Relaxed structures: LaWN3

In LaWN3, a fraction x of the W atoms was replaced by Mo. Every composition used one cell of 10 atoms with 2 of these sites, and the atoms and the lattice relaxed.

LaWN3 (Pmc21), relaxed in HSE06 (our DFT code):
{"group": "Pmc2_1", "cell": {"a": 3.935, "b": 5.661, "c": 5.808}, "sites": [["La", "2a", 0, 0.2375, 0.9657], ["N", "2a", 0, 0.2511, 0.3959], ["N", "2b", 0.5, 0.0348, 0.6897], ["N", "2b", 0.5, 0.4657, 0.1264], ["W", "2b", 0.5, 0.2587, 0.4604]]}

LaWN3 (Pmc21), relaxed in LDA (VASP):
{"group": "Pmc2_1", "cell": {"a": 3.968, "b": 5.583, "c": 5.637}, "sites": [["La", "2a", 0, 0.2413, 0.9551], ["N", "2a", 0, 0.2555, 0.405], ["N", "2b", 0.5, 0.0389, 0.7043], ["N", "2b", 0.5, 0.453, 0.1222], ["W", "2b", 0.5, 0.2577, 0.4515]]}

LaWN3 (Pmc21), relaxed in BEEF-vdW (VASP):
{"group": "Pmc2_1", "cell": {"a": 3.982, "b": 5.721, "c": 5.862}, "sites": [["La", "2a", 0, 0.2365, 0.9656], ["N", "2a", 0, 0.2519, 0.3974], ["N", "2b", 0.5, 0.0407, 0.6949], ["N", "2b", 0.5, 0.4602, 0.1205], ["W", "2b", 0.5, 0.2597, 0.4597]]}

LaWN3 (Pmc21), relaxed in WC (SIESTA):
{"group": "Pmc2_1", "cell": {"a": 3.994, "b": 5.645, "c": 5.7}, "sites": [["La", "2a", 0, 0.2425, 0.9537], ["N", "2a", 0, 0.2543, 0.4047], ["N", "2b", 0.5, 0.0369, 0.7019], ["N", "2b", 0.5, 0.4568, 0.125], ["W", "2b", 0.5, 0.257, 0.4529]]}

La2MoWN6 (Pm), relaxed in PBEsol (our DFT code):
{"group": "Pm", "cell": {"a": 5.624, "b": 3.949, "c": 5.732, "beta": 90.63}, "sites": [["La", "1a", 0.2346, 0, 0.967], ["La", "1a", 0.7557, 0, 0.4562], ["Mo", "1b", 0.2568, 0.5, 0.4619], ["N", "1a", 0.2558, 0, 0.4022], ["N", "1a", 0.7477, 0, 0.8962], ["N", "1b", 0.0414, 0.5, 0.6991], ["N", "1b", 0.4599, 0.5, 0.1217], ["N", "1b", 0.5454, 0.5, 0.6203], ["N", "1b", 0.9634, 0.5, 0.197], ["W", "1b", 0.7392, 0.5, 0.9545]]}

La2MoWN6 (Pm), relaxed in r2SCAN (our DFT code):
{"group": "Pm", "cell": {"a": 5.699, "b": 3.935, "c": 5.872, "beta": 90.38}, "sites": [["La", "1a", 0.2319, 0, 0.9735], ["La", "1a", 0.7638, 0, 0.4635], ["Mo", "1b", 0.2602, 0.5, 0.4674], ["N", "1a", 0.2517, 0, 0.3963], ["N", "1a", 0.7499, 0, 0.8914], ["N", "1b", 0.0418, 0.5, 0.692], ["N", "1b", 0.4643, 0.5, 0.1204], ["N", "1b", 0.5387, 0.5, 0.6213], ["N", "1b", 0.9597, 0.5, 0.1904], ["W", "1b", 0.7379, 0.5, 0.96]]}

La2MoWN6 (Pm), relaxed in LDA (VASP):
{"group": "Pm", "cell": {"a": 5.582, "b": 3.945, "c": 5.668, "beta": 90.59}, "sites": [["La", "1a", 0.235, 0, 0.9646], ["La", "1a", 0.7551, 0, 0.453], ["Mo", "1b", 0.2565, 0.5, 0.4602], ["N", "1a", 0.2567, 0, 0.4049], ["N", "1a", 0.7467, 0, 0.8975], ["N", "1b", 0.0429, 0.5, 0.7021], ["N", "1b", 0.4568, 0.5, 0.1223], ["N", "1b", 0.5477, 0.5, 0.6188], ["N", "1b", 0.9633, 0.5, 0.2006], ["W", "1b", 0.7392, 0.5, 0.9521]]}

La2MoWN6 (Pm), relaxed in BEEF-vdW (VASP) (doubtful: this method may have relaxed the cell to another structure than the given one):
{"group": "Pm", "cell": {"a": 5.855, "b": 3.915, "c": 6.032, "beta": 95.67}, "sites": [["La", "1a", 0.2012, 0, 0.9886], ["La", "1a", 0.7269, 0, 0.4602], ["Mo", "1b", 0.2478, 0.5, 0.4751], ["N", "1a", 0.2675, 0, 0.3992], ["N", "1a", 0.7621, 0, 0.8827], ["N", "1b", 0.0641, 0.5, 0.6923], ["N", "1b", 0.4811, 0.5, 0.1173], ["N", "1b", 0.5501, 0.5, 0.6195], ["N", "1b", 0.9744, 0.5, 0.1853], ["W", "1b", 0.7249, 0.5, 0.956]]}

La2MoWN6 (Pm), relaxed in WC (SIESTA):
{"group": "Pm", "cell": {"a": 5.646, "b": 3.98, "c": 5.732, "beta": 90.28}, "sites": [["La", "1a", 0.2385, 0, 0.9617], ["La", "1a", 0.7571, 0, 0.4528], ["Mo", "1b", 0.2575, 0.5, 0.4599], ["N", "1a", 0.255, 0, 0.4028], ["N", "1a", 0.7466, 0, 0.8987], ["N", "1b", 0.0399, 0.5, 0.7017], ["N", "1b", 0.4574, 0.5, 0.1224], ["N", "1b", 0.5454, 0.5, 0.6219], ["N", "1b", 0.9617, 0.5, 0.2003], ["W", "1b", 0.7408, 0.5, 0.9541]]}

LaMoN3 (Pmc21), relaxed in LDA (VASP) (doubtful: it relaxed to a cell whose proportions differ from the given one's by over 8%):
{"group": "Pmc2_1", "cell": {"a": 3.923, "b": 5.579, "c": 5.701}, "sites": [["La", "2a", 0, 0.2369, 0.9624], ["Mo", "2b", 0.5, 0.2605, 0.4604], ["N", "2a", 0, 0.2549, 0.3979], ["N", "2b", 0.5, 0.0412, 0.6984], ["N", "2b", 0.5, 0.4557, 0.1191]]}

LaMoN3 (Pmc21), relaxed in LAK (VASP):
{"group": "Pmc2_1", "cell": {"a": 3.681, "b": 6.204, "c": 6.519}, "sites": [["La", "2a", 0, 0.1691, 0.0003], ["Mo", "2b", 0.5, 0.3012, 0.4803], ["N", "2a", 0, 0.2353, 0.3771], ["N", "2b", 0.5, 0.1037, 0.6897], ["N", "2b", 0.5, 0.4371, 0.0906]]}

LaMoN3 (Pmc21), relaxed in WC (SIESTA) (doubtful: it relaxed to a cell whose proportions differ from the given one's by over 8%):
{"group": "Pmc2_1", "cell": {"a": 3.965, "b": 5.648, "c": 5.77}, "sites": [["La", "2a", 0, 0.2379, 0.9607], ["Mo", "2b", 0.5, 0.26, 0.4607], ["N", "2a", 0, 0.2537, 0.3971], ["N", "2b", 0.5, 0.0415, 0.6999], ["N", "2b", 0.5, 0.4558, 0.1197]]}
